Monoclinic CsRbSnBr3I3 from first principles

This crystal was built from Cs2SnBr3I3 (Fmm2; itself made from Cs2SnI6 by substitution) by replacing 50% of the Cs by Rb in an ordered pattern.

How was it computed?
Structure relaxed by PBEsol in the program VASP. Also run on that structure: the hybrid PBE0 (VASP) and r2SCAN (VASP). Relaxed separately: the machine-learned potential PET-OMAD-S.

Computing times, on virtual CPUs of a shared server
Method | k-points | One run
PBEsol (VASP) | 4×4×4 | 4.8 min on 1 CPU
r2SCAN (VASP) | 4×4×4 | 4.2 min on 4 CPUs
PBE0 (VASP) | 2×2×2 | 3.6 min on 4 CPUs
PET-OMAD-S | n/a | under 1 s on 1 CPU
One run is the wall time to compute the 9-atom cell from scratch, at fixed geometry with those k-points, plus any analysis of its bands, orbitals and charges, which differs between methods.

Spin-orbit coupling is left out of the properties listed below, though the crystal holds I. The formation energy's elemental references include the Br2 molecule and the I2 molecule.

What does the calculation predict?
Band gap (eV): PBEsol gives 0.26, PBE0 gives 1.88, r2SCAN gives 0.62
Formation energy (eV/atom): PBEsol gives −1.234, PET-OMAD-S gives −1.203
Volume per atom (Å³): PBEsol gives 38.77, PET-OMAD-S gives 38.59

The PBEsol gap is so narrow that the bands may be crossed or inverted.

What is known of its stability?
At 0 K, PET-OMAD-S finds it unstable against strain.

Where are the atoms?
Monoclinic, C2 (No. 5), with a = 11.073 Å, b = 11.287 Å, c = 7.833 Å, β = 134.5°
Br 2a (0, 0.2366, 0), 4c (0.2408, 0.0044, 0.005)
Sn 2a (0, 0.0031, 0)
I 4c (0.2511, 0.0009, 0.510), 2a (0, 0.7502, 0)
Rb 2b (0, 0.7470, 1/2)
Cs 2b (0, 0.2524, 1/2)

Sn has 3 Br at 2.64 and 3 I at 2.85 Å.